Relaxed structures: Cd6SSe2Te3

One point defect at a time was put into Cd6SSe2Te3: Cd vacancy (site 2 of 6); Se-on-Te antisite (site 3 of 3). The perfect cell has 36 atoms. Its lattice was held, and the atoms relaxed.

A neutral Cd vacancy (site 2 of 6) in Cd6SSe2Te3 (P3m1), 36-atom cell, spin-polarized, relaxed in PBEsol (VASP):
{"group": "P31m", "cell": {"a": 7.653, "c": 21.672}, "sites": [["Cd", "1a", 0, 0, 0.9976], ["Cd", "2b", "1/3", "2/3", 0.5084], ["Cd", "2b", "1/3", "2/3", 0.9969], ["Cd", "3c", 0, 0.3341, 0.1794], ["Cd", "3c", 0, 0.3352, 0.6517], ["Cd", "3c", 0, 0.6669, 0.8367], ["Cd", "3c", 0, 0.6841, 0.3267], ["S", "3c", 0, 0.6682, 0.209], ["Se", "1a", 0, 0, 0.8759], ["Se", "2b", "1/3", "2/3", 0.8754], ["Se", "3c", 0, 0.3236, 0.5335], ["Te", "1a", 0, 0, 0.3895], ["Te", "2b", "1/3", "2/3", 0.3737], ["Te", "3c", 0, 0.3339, 0.0481], ["Te", "3c", 0, 0.6682, 0.707]]}

A neutral Se-on-Te antisite (site 3 of 3) in Cd6SSe2Te3 (P3m1), 36-atom cell, relaxed in PBEsol (VASP):
{"group": "P31m", "cell": {"a": 7.653, "c": 21.672}, "sites": [["Cd", "1a", 0, 0, 0.1713], ["Cd", "1a", 0, 0, 0.6614], ["Cd", "2b", "1/3", "2/3", 0.1751], ["Cd", "2b", "1/3", "2/3", 0.6607], ["Cd", "3c", 0, 0.3313, 0.3211], ["Cd", "3c", 0, 0.3347, 0.841], ["Cd", "3c", 0, 0.6669, 0.5013], ["Cd", "3c", 0, 0.6822, 0.0008], ["S", "3c", 0, 0.3313, 0.2044], ["Se", "1a", 0, 0, 0.0474], ["Se", "1a", 0, 0, 0.5395], ["Se", "2b", "1/3", "2/3", 0.539], ["Se", "3c", 0, 0.669, 0.8788], ["Te", "2b", "1/3", "2/3", 0.0457], ["Te", "3c", 0, 0.334, 0.711], ["Te", "3c", 0, 0.6653, 0.3714]]}
